Relaxed structures: CdO

Films of CdO with (001) faces were cut to different thicknesses. Each has the bulk's composition, and bare surfaces. The in-plane lattice was held at the bulk's, and all atoms relaxed.

CdO (P42/mnm), relaxed in r2SCAN+rVV10:
{"group": "P4_2/mnm", "cell": {"a": 6.001, "c": 3.705}, "sites": [["Cd", "4g", 0.1893, 0.1893, 0.5], ["O", "4f", 0.1817, 0.8183, 0.5]]}

The (001) surface of CdO (P42/mnm), 3.6 Å film, relaxed in r2SCAN:
8
Lattice="6.0951 0 0 0 6.0951 0 0 0 14.8117" pbc="T T F"
O 2.001 2.001 6.422
O 4.094 4.094 6.422
Cd 4.108 1.987 6.826
Cd 1.987 4.108 6.826
Cd 1.06 1.06 7.986
Cd 5.035 5.035 7.986
O 5.049 1.046 8.389
O 1.046 5.049 8.389

The (001) surface of CdO (P42/mnm), 3.6 Å film, relaxed in PBEsol:
8
Lattice="6.0938 0 0 0 6.0938 0 0 0 14.8117" pbc="T T F"
O 2.018 2.018 6.404
O 4.076 4.076 6.404
Cd 4.097 1.997 6.897
Cd 1.997 4.097 6.897
Cd 1.05 1.05 7.915
Cd 5.044 5.044 7.915
O 5.065 1.029 8.408
O 1.029 5.065 8.408

The (001) surface of CdO (P42/mnm), 3.6 Å film, relaxed in r2SCAN+rVV10:
8
Lattice="5.9968 0 0 0 5.9968 0 0 0 14.8117" pbc="T T F"
O 1.943 1.943 6.396
O 4.053 4.053 6.396
Cd 4.057 1.939 6.777
Cd 1.939 4.057 6.777
Cd 1.059 1.059 8.035
Cd 4.938 4.938 8.035
O 4.942 1.055 8.416
O 1.055 4.942 8.416

The (001) surface of CdO (P42/mnm), 5.4 Å film, relaxed in r2SCAN:
12
Lattice="6.0951 0 0 0 6.0951 0 0 0 16.6233" pbc="T T F"
O 1.953 1.953 6.459
O 4.142 4.142 6.459
Cd 4.1 1.995 6.658
Cd 1.995 4.1 6.658
O 5.047 1.048 8.312
Cd 1.177 1.177 8.312
Cd 4.918 4.918 8.312
O 1.048 5.047 8.312
Cd 4.1 1.995 9.966
Cd 1.995 4.1 9.966
O 1.953 1.953 10.165
O 4.142 4.142 10.165

The (001) surface of CdO (P42/mnm), 5.4 Å film, relaxed in PBEsol:
12
Lattice="6.0938 0 0 0 6.0938 0 0 0 16.6233" pbc="T T F"
O 1.954 1.954 6.46
O 4.14 4.14 6.46
Cd 4.091 2.003 6.699
Cd 2.003 4.091 6.699
O 5.064 1.03 8.312
Cd 1.185 1.185 8.312
Cd 4.908 4.908 8.312
O 1.03 5.064 8.312
Cd 4.091 2.003 9.925
Cd 2.003 4.091 9.925
O 1.954 1.954 10.164
O 4.14 4.14 10.164

The (001) surface of CdO (P42/mnm), 5.4 Å film, relaxed in r2SCAN+rVV10:
12
Lattice="5.9968 0 0 0 5.9968 0 0 0 16.6233" pbc="T T F"
O 1.9 1.9 6.42
O 4.097 4.097 6.42
Cd 4.05 1.947 6.62
Cd 1.947 4.05 6.62
O 4.956 1.041 8.312
Cd 1.179 1.179 8.312
Cd 4.817 4.817 8.312
O 1.041 4.956 8.312
Cd 4.05 1.947 10.004
Cd 1.947 4.05 10.004
O 1.9 1.9 10.203
O 4.097 4.097 10.203

The (001) surface of CdO (P42/mnm), 7.2 Å film, relaxed in r2SCAN:
16
Lattice="6.0951 0 0 0 6.0951 0 0 0 18.435" pbc="T T F"
O 1.96 1.96 6.432
O 4.135 4.135 6.432
Cd 4.097 1.998 6.706
Cd 1.998 4.097 6.706
Cd 1.153 1.153 8.218
Cd 4.943 4.943 8.218
O 5.03 1.066 8.348
O 1.066 5.03 8.348
O 1.982 1.982 10.087
O 4.113 4.113 10.087
Cd 4.2 1.895 10.217
Cd 1.895 4.2 10.217
Cd 1.05 1.05 11.729
Cd 5.045 5.045 11.729
O 5.008 1.087 12.003
O 1.087 5.008 12.003

The (001) surface of CdO (P42/mnm), 7.2 Å film, relaxed in PBEsol:
16
Lattice="6.0938 0 0 0 6.0938 0 0 0 18.435" pbc="T T F"
O 1.965 1.965 6.439
O 4.129 4.129 6.439
Cd 4.087 2.007 6.768
Cd 2.007 4.087 6.768
Cd 1.154 1.154 8.212
Cd 4.94 4.94 8.212
O 5.043 1.051 8.367
O 1.051 5.043 8.367
O 1.996 1.996 10.068
O 4.098 4.098 10.068
Cd 4.201 1.893 10.223
Cd 1.893 4.201 10.223
Cd 1.04 1.04 11.667
Cd 5.054 5.054 11.667
O 5.012 1.082 11.996
O 1.082 5.012 11.996

The (001) surface of CdO (P42/mnm), 7.2 Å film, relaxed in r2SCAN+rVV10:
16
Lattice="5.9968 0 0 0 5.9968 0 0 0 18.435" pbc="T T F"
O 1.905 1.905 6.381
O 4.092 4.092 6.381
Cd 4.047 1.95 6.644
Cd 1.95 4.047 6.644
Cd 1.153 1.153 8.217
Cd 4.843 4.843 8.217
O 4.934 1.062 8.333
O 1.062 4.934 8.333
O 1.936 1.936 10.102
O 4.061 4.061 10.102
Cd 4.152 1.845 10.218
Cd 1.845 4.152 10.218
Cd 1.048 1.048 11.791
Cd 4.948 4.948 11.791
O 4.904 1.093 12.055
O 1.093 4.904 12.055
